Relaxed structures: Au2Al

The outermost plane of Al on both faces of a (110) film of Au2Al was replaced by Be, Zn or Hf. The film has 12 atoms in its cell. They relaxed, at the in-plane lattice that an earlier step gave it.

A (110) film of Au2Al, about 9 Å thick, relaxed in LDA (VASP):
12
Lattice="4.6756 0 0 -2.3378 4.3713 0 0 0 20.024" pbc="T T F"
Al 2.338 0 6.507
Au 0 1.383 6.477
Au 2.338 2.988 6.477
Al 0 0 8.798
Au 2.338 1.364 8.864
Au 0 3.008 8.864
Al 2.338 0 11.226
Au 0 1.364 11.16
Au 2.338 3.008 11.16
Al 0 0 13.517
Au 2.338 1.383 13.547
Au 0 2.988 13.547

A (110) film of Au2Al, about 9 Å thick, with Be for the outermost Al, relaxed in LDA (VASP):
12
Lattice="4.6756 0 0 -2.3378 4.3713 0 0 0 20.1084" pbc="T T F"
Au 0 1.348 6.653
Au 2.338 3.024 6.653
Be 2.338 0 6.894
Al 0 0 8.871
Au 2.338 1.357 8.907
Au 0 3.015 8.907
Al 2.338 0 11.238
Au 0 1.357 11.202
Au 2.338 3.015 11.202
Be 0 0 13.214
Au 2.338 1.348 13.455
Au 0 3.024 13.455

A (110) film of Au2Al, about 9 Å thick, with Zn for the outermost Al, relaxed in LDA (VASP):
12
Lattice="4.6756 0 0 -2.3378 4.3713 0 0 0 20.1084" pbc="T T F"
Zn 2.338 0 6.522
Au 0 1.372 6.592
Au 2.338 3 6.592
Al 0 0 8.869
Au 2.338 1.361 8.912
Au 0 3.01 8.912
Al 2.338 0 11.239
Au 0 1.361 11.196
Au 2.338 3.01 11.196
Au 2.338 1.372 13.516
Au 0 3 13.516
Zn 0 0 13.586

A (110) film of Au2Al, about 9 Å thick, with Hf for the outermost Al, relaxed in LDA (VASP):
12
Lattice="4.6756 0 0 -2.3378 4.3713 0 0 0 20.1084" pbc="T T F"
Hf 2.338 0 6.474
Au 0 1.445 6.466
Au 2.338 2.926 6.466
Al 0 0 8.735
Au 2.338 1.361 8.931
Au 0 3.01 8.931
Au 0 1.361 11.177
Au 2.338 3.01 11.177
Al 2.338 0 11.374
Hf 0 0 13.635
Au 2.338 1.445 13.642
Au 0 2.926 13.642
